Sc2Pt4Cu2B (I4/mmm)

Sc2Pt4Cu2B was built from Sc2Rh4Cu2B (I4/mmm) by replacing Rh by Pt.

How was it computed?
r2SCAN: meta-GGA DFT (our DFT code), gave the structure
HSE06: hybrid DFT (our DFT code), relaxed for itself
PBEsol: plane-wave DFT (our DFT code), relaxed for itself
SevenNet-0: machine-learned potential, relaxed for itself

Computing times, on virtual CPUs of a shared AMD EPYC server
Method | k-points | One run
r2SCAN (our DFT code) | 7×7×7 | 48 s on 1 CPU
r2SCAN (VASP) | 7×7×7 | not given
PBEsol (our DFT code) | 7×7×7 | 34 s on 1 CPU
MS1 (VASP) | 7×7×7 | not given
r2SCAN+SOC (our DFT code) | 7×7×7 | 71 s on 4 CPUs
HSE06 (our DFT code) | 7×7×7 | 50 s on 8 CPUs
SevenNet-0 | n/a | under 1 s on 1 CPU
One run is the wall time to compute the 9-atom cell from scratch, at fixed geometry with those k-points, plus any analysis of its bands, orbitals and charges, which differs between methods.

A machine-learned potential finds that this structure, once disturbed, distorts and gains at least 44 meV per atom. HSE06 tends to make a metal's bands too wide and its moments too large, so a GGA is often nearer to measurement. The density of states is a broadened average over interpolated bands, and can be 20% or more from the value at the Fermi level itself.

Where are the atoms?
The crystal is tetragonal (I4/mmm). Its primitive cell in POSCAR format:
Sc2Pt4Cu2B
1.0
-2.8906 2.8906 3.9291
2.8906 -2.8906 3.9291
2.8906 2.8906 -3.9291
B Sc Cu Pt
1 2 2 4
Direct
0 0 0
0.75 0.25 0.5
0.25 0.75 0.5
0.2685 0.2685 0
0.7315 0.7315 0
0.2556 0.2556 0.5113
0.7444 0.7444 0.4887
0.2556 0.7444 0
0.7444 0.2556 0

What is known of its stability?
At 0 K, PBEsol finds it unstable against strain, though HSE06 finds no imaginary vibration at the zone centre.

What does the calculation predict?
Method | Formation energy (eV/atom) | Volume per atom (Å³) | Density of states at E_F (states/eV per atom) | Highest phonon at Γ (cm⁻¹)
r2SCAN | −0.774 | 14.59 | 0.50 | n/a
HSE06 | −0.851 | 14.64 | 0.34 | 637
PBEsol | −0.723 | 14.33 | 0.56 | 633
SevenNet-0 | −0.844 | 14.72 | n/a | 449

It has no band gap in r2SCAN. It has none in HSE06 either.